Monoclinic Sc3InGaN5 from first principles

Sc3InGaN5 was built from Sc3Al2N5 (C2/m; itself made from ScN by substitution) by replacing Al by In, then replacing 50% of the In by Ga in an ordered pattern.

How was it computed?
Structure relaxed by PBE in the program VASP. Also run on that structure: LAK (VASP). Relaxed separately: the machine-learned potential PET-OMAD-S.

Computing times, on virtual CPUs of a shared server
Method | k-points | One run
PBE (VASP) | 9×9×4 | 2.6 min on 4 CPUs
LAK (VASP) | 9×9×4 | 6.7 min on 6 CPUs
PET-OMAD-S | n/a | under 1 s on 1 CPU
One run is the wall time to compute the 10-atom cell from scratch, at fixed geometry with those k-points, plus any analysis of its bands, orbitals and charges, which differs between methods.

Where are the atoms?
data_Sc3InGaN5
_symmetry_space_group_name_H-M 'Cm'
_symmetry_Int_Tables_number 8
_cell_length_a 10.595
_cell_length_b 3.193
_cell_length_c 7.779
_cell_angle_alpha 90
_cell_angle_beta 118.82
_cell_angle_gamma 90
loop_
_atom_site_label
_atom_site_fract_x
_atom_site_fract_y
_atom_site_fract_z
N1 0.6011 0 0.3998
N2 0.8054 0 0.2003
N3 0.992 0 0.0098
N4 0.2033 0 0.7961
N5 0.3948 0 0.5909
Ga1 0.4044 0 0.1074
In1 0.6011 0 0.8988
Sc1 0.8005 0 0.704
Sc2 0.9988 0 0.4951
Sc3 0.1987 0 0.2978

What does the calculation predict?
Band gap (eV): PBE gives 1.07, LAK gives 1.69
Formation energy (eV/atom): PBE gives −1.037, PET-OMAD-S gives −1.217
Volume per atom (Å³): PBE gives 11.53, PET-OMAD-S gives 11.12
Bulk modulus (GPa): PET-OMAD-S gives 197
Harmonic-mean electron mass (m_e): PBE gives 0.463
Harmonic-mean hole mass (m_e): PBE gives 0.48

In PBE the gap is indirect; the valence edge is mainly N p; the conduction edge is mainly Sc d.

What is known of its stability?
At 0 K, PET-OMAD-S finds no imaginary vibration in a supercell of 80 atoms. Its PBE energy of mixing from Sc3In2N5 and Sc3Ga2N5 in the C2/m structure is +9 meV/atom.